Relaxed structures: HfZrSe2Te2

One point defect at a time was put into HfZrSe2Te2: Zr vacancy; Hf vacancy; Zr-on-Hf antisite. The perfect cell has 24 atoms. Its lattice was held, and the atoms relaxed.

A neutral Zr vacancy in HfZrSe2Te2 (P2/m), 24-atom cell, relaxed in PBE+D3(BJ) (VASP):
{"group": "C2/m", "cell": {"a": 12.841, "b": 15.021, "c": 9.063, "beta": 133.37}, "sites": [["Hf", "8j", 0.2371, 0.1224, 0.9951], ["Se", "4i", 0.193, 0, 0.1453], ["Se", "4i", 0.2208, 0.5, 0.1748], ["Se", "8j", 0.2147, 0.2525, 0.1703], ["Te", "8j", 0.0477, 0.3968, 0.3281], ["Te", "8j", 0.0667, 0.1313, 0.3385], ["Zr", "2c", 0, 0, 0.5], ["Zr", "4h", 0, 0.2614, 0.5]]}

A neutral Hf vacancy in HfZrSe2Te2 (P2/m), 24-atom cell, relaxed in PBE+D3(BJ) (VASP):
{"group": "C2/m", "cell": {"a": 12.841, "b": 15.021, "c": 9.063, "beta": 133.37}, "sites": [["Hf", "2b", 0, 0.5, 0], ["Hf", "4g", 0, 0.2433, 0], ["Se", "8j", 0.0197, 0.1197, 0.8189], ["Se", "8j", 0.0378, 0.3733, 0.835], ["Te", "4i", 0.1557, 0.5, 0.6459], ["Te", "4i", 0.1934, 0, 0.677], ["Te", "8j", 0.1915, 0.2482, 0.6797], ["Zr", "8j", 0.2497, 0.126, 0.4964]]}

A neutral Zr-on-Hf antisite in HfZrSe2Te2 (P2/m), 24-atom cell, relaxed in PBE+D3(BJ) (VASP):
{"group": "C2/m", "cell": {"a": 12.841, "b": 15.021, "c": 9.063, "beta": 133.37}, "sites": [["Hf", "2b", 0, 0.5, 0], ["Hf", "4g", 0, 0.2501, 0], ["Se", "8j", 0.0344, 0.3751, 0.8273], ["Se", "8j", 0.0346, 0.1262, 0.826], ["Te", "4i", 0.1916, 0.5, 0.6771], ["Te", "4i", 0.193, 0, 0.6789], ["Te", "8j", 0.1931, 0.2501, 0.679], ["Zr", "2a", 0, 0, 0], ["Zr", "8j", 0.2497, 0.125, 0.4996]]}
